Crystal record: Ge5Si9 (C2)

The starting structure is that of Si (Fd-3m), with 5/14 of the Si replaced by Ge in one ordered arrangement.

PBE: plane-wave DFT (GPAW), gave the structure
PET-MAD-S 1.6: machine-learned potential, relaxed for itself

Computing times, on virtual CPUs of a shared server
Method | k-points | One run
PBE (GPAW) | 5×5×3 | 6.9 min on 2 CPUs
TPSS (VASP) | 5×5×3 | not given
PET-MAD-S 1.6 | n/a | under 1 s on 1 CPU
One run is the wall time to compute the 14-atom cell from scratch, at fixed geometry with those k-points, plus any analysis of its bands, orbitals and charges, which differs between methods.

The crystal is monoclinic (C2). Its primitive cell in extended XYZ format, in Å:
14
Lattice="6.2292 -2.7857 -0.0001 6.2292 2.7857 -0.0001 -1.2459 0 8.7201" pbc="T T T"
Si 2.498 0.041 1.28
Si 7.51 -0.006 3.756
Si 0.029 -0.033 6.213
Si 6.229 -0.003 0
Si 3.11 1.392 3.133
Si 11.184 -0.033 2.507
Si 8.102 1.392 5.587
Si 3.702 -0.006 4.964
Si 8.714 0.041 7.44
Ge 6.862 1.393 1.878
Ge 5.606 -1.396 4.36
Ge 4.35 1.393 6.842
Ge 4.349 -1.391 0.638
Ge 6.864 -1.391 8.082

Formation energy (eV/atom): PBE gives 0.023, PET-MAD-S 1.6 gives 0.004
Bulk modulus (GPa): PET-MAD-S 1.6 gives 81

At 0 K, PET-MAD-S 1.6 finds no imaginary vibration in a supercell of 56 atoms. In PBE it is unstable against its elements.